Relaxed structures: ZrS2

The crystal structure of ZrS2 was changed from Fm-3m to P42/nmc or Pca21. The composition was held, and the atoms and the lattice relaxed within each structure's symmetry.

ZrS2 (Pca21), relaxed in PBEsol:
{"group": "Pca2_1", "cell": {"a": 6.376, "b": 6.014, "c": 6.084}, "sites": [["S", "4a", 0.1149, 0.9133, 0.1288], ["S", "4a", 0.2485, 0.4286, 0.9897], ["Zr", "4a", 0.0607, 0.718, 0.7375]]}
